Relaxed structures: RhCo

Films of RhCo with (001) faces were cut to different thicknesses. Each has the bulk's composition, and bare surfaces. Indices refer to the conventional cell of the ordered crystal (C2/m). On the hexagonal axes of the simpler crystal in which Co and Rh aren't told apart, (001) is of the type {10-11}. The in-plane lattice was held at the bulk's, and all atoms relaxed.

The (001) surface of RhCo (C2/m), 3.9 Å film, spin-polarized, relaxed in PBEsol:
4
Lattice="2.6222 0 0 -1.3111 4.705 0 0 0 15.3231" pbc="T T F"
Rh 0 1.574 6.531
Co 0 4.101 6.943
Co 1.311 2.686 8.38
Rh 0 0.507 8.792

The (001) surface of RhCo (C2/m), 7.9 Å film, spin-polarized, relaxed in PBEsol:
8
Lattice="2.6222 0 0 -1.3111 4.705 0 0 0 19.2688" pbc="T T F"
Rh 0 1.558 6.52
Co 0 4.066 6.911
Co 1.311 2.668 8.435
Rh 0 0.493 8.811
Rh 0 3.67 10.458
Co 1.311 1.495 10.834
Co 0 0.097 12.358
Rh 0 2.605 12.749

The (001) surface of RhCo (C2/m), 11.8 Å film, spin-polarized, relaxed in PBEsol:
12
Lattice="2.6222 0 0 -1.3111 4.705 0 0 0 23.2145" pbc="T T F"
Rh 0 1.552 6.519
Co 0 4.059 6.902
Co 1.311 2.664 8.439
Rh 0 0.49 8.807
Rh 0 3.657 10.446
Co 1.311 1.479 10.805
Co 0 0.061 12.409
Rh 0 2.587 12.769
Rh 1.311 1.05 14.408
Co 1.311 3.58 14.775
Co 0 2.186 16.312
Rh 0 4.692 16.695

The (001) surface of RhCo (C2/m), 15.8 Å film, spin-polarized, relaxed in PBEsol:
16
Lattice="2.6222 0 0 -1.3111 4.705 0 0 0 27.1602" pbc="T T F"
Rh 0 1.551 6.518
Co 0 4.058 6.901
Co 1.311 2.664 8.435
Rh 0 0.488 8.807
Rh 0 3.652 10.445
Co 1.311 1.476 10.803
Co 0 0.063 12.404
Rh 0 2.588 12.769
Rh 1.311 1.032 14.392
Co 1.311 3.558 14.756
Co 0 2.144 16.357
Rh 0 4.674 16.716
Rh 1.311 3.132 18.354
Co 0 0.957 18.725
Co 0 4.267 20.259
Rh 1.311 2.069 20.642
